EuB2TiO6 (R-3)

The starting structure is that of CaB2SnO6 (R-3), with Ca replaced by Eu, and Sn replaced by Ti.

Method
VASP relaxed the atoms and the lattice in PBE+U, with PBE PAW potentials (B, O, Ti_pv, Eu), a 520 eV cutoff, Gaussian smearing of 0.05 eV, U = 6 eV on Eu f and 6×6×6 k-points along the computed cell's own vectors. The spins are collinear and spin–orbit coupling is left out, so no moment has an orbital part. An atom's moment is the part within a sphere round it, so the atoms' moments needn't add up to the cell's. In a test, a search of spin orders like the one below ended with antiparallel spins for three in four known antiferromagnets, and with parallel ones for seven in eight ferromagnets.

Computing times, on virtual CPUs of a shared Intel Xeon server
Method | k-points | Work | Runs | Total CPU time
PBE+U (VASP) | 6×6×6 | 1 cell of 10 atoms, relaxed | 7 | 11 h
A total includes any relaxation, mostly from another method's geometry, and further runs for band edges, spin states, other properties or references, whose cells and meshes can differ.

The PBE+U formation energy is against the pure elements, each relaxed by the same method. It includes the fitted corrections of Wang et al. (2021) that the Materials Project uses: −0.687 eV for each O. In a test on known compounds, such values lay typically 0.05 eV per atom from measured enthalpies, and over 0.18 in one case of ten. It doesn't show whether the crystal is stable against other compounds.

Structure
The crystal is trigonal, R-3 (No. 148, hexagonal axes), with a = 4.955 Å, c = 16.395 Å. These and the sites are of the conventional cell, and the computed one has 10 atoms.

Element | Site | Position | Spin moment in PBE+U (μB)
B | 6c | 0, 0, 0.2349 | 0.00
O | 18f | 0.4278, 0.0266, 0.0957 | −0.01
Ti | 3b | 0, 0, 1/2 | 0.04
Eu | 3a | 0, 0, 0 | 6.71

Results
Net spin moment of the 10-atom cell: PBE+U gives 7.00 μB
Formation energy: PBE+U gives −3.212 eV/atom
Volume: PBE+U gives 11.62 Å³ per atom

In PBE+U the state given has parallel spins, and a gap at the computed k-points. Its spins started with sizes of 0.6 μB on Ti and 7 μB on Eu. The crystal was first relaxed from a start with parallel spins, and two other patterns of signs were then tried at that geometry. The first state is the one given. The nearest other had antiparallel spins that cancel, and lay within 1 meV per atom of Eu of it, above or below. So small a difference leaves the true order open. The relaxation kept the symmetry of the atoms and their starting spins. Any distortions of under 0.02 Å were then averaged out.